Relaxed structures: MnSnO4

One point defect at a time was put into MnSnO4: O vacancy (3-fold site); Mn vacancy. The perfect cell has 24 atoms. Its lattice was held, and the atoms relaxed.

MnSnO4 (P2/m), spin-polarized, relaxed in PBEsol (Quantum ESPRESSO):
{"group": "P2/m", "cell": {"a": 4.577, "b": 3.051, "c": 4.588, "beta": 90.82}, "sites": [["Mn", "1a", 0, 0, 0], ["O", "2m", 0.2904, 0, 0.2938], ["O", "2n", 0.1815, 0.5, 0.8217], ["Sn", "1h", 0.5, 0.5, 0.5]]}

A neutral O vacancy (3-fold site) in MnSnO4 (P2/m), 24-atom cell, spin-polarized, relaxed in PBEsol (Quantum ESPRESSO):
23
Lattice="-4.543 0 -4.5556 4.6099 0 -4.6205 4.5765 -6.1027 -0.0324" pbc="T T T"
O 3.738 -4.609 -8.456
O 1.366 0 -7.867
O 1.412 -2.969 -7.821
Sn 2.319 -4.56 -6.917
Sn 2.422 -1.45 -6.814
O 3.298 -3.075 -5.941
O -1.302 0 -5.933
O 0.789 -4.609 -5.489
O 5.461 -4.581 -5.425
O 0.885 -1.522 -5.393
Mn 0.048 -3.053 -4.572
Mn 4.625 -3.05 -4.605
Mn 0.03 0 -4.592
Mn -4.508 0 -4.519
O 3.705 -1.494 -3.868
O 3.799 -4.58 -3.774
O -0.777 -1.523 -3.741
O 1.348 0 -3.261
O 1.378 -3.134 -3.233
Sn 2.286 -1.542 -2.329
Sn 2.389 -4.652 -2.226
O 3.265 -3.028 -1.353
O 0.756 -1.494 -0.901

A neutral Mn vacancy in MnSnO4 (P2/m), 24-atom cell, spin-polarized, relaxed in PBEsol (Quantum ESPRESSO):
{"group": "C2/m", "cell": {"a": 9.153, "b": 12.205, "c": 6.434, "beta": 134.51}, "sites": [["Mn", "2b", 0, 0.5, 0], ["Mn", "4g", 0, 0.2474, 0], ["O", "4i", 0.0059, 0, 0.2911], ["O", "4i", 0.009, 0.5, 0.3057], ["O", "8j", 0.0151, 0.2497, 0.3077], ["O", "8j", 0.1752, 0.3775, 0.1669], ["O", "8j", 0.191, 0.1578, 0.1756], ["Sn", "4h", 0, 0.1196, 0.5], ["Sn", "4h", 0, 0.3735, 0.5]]}
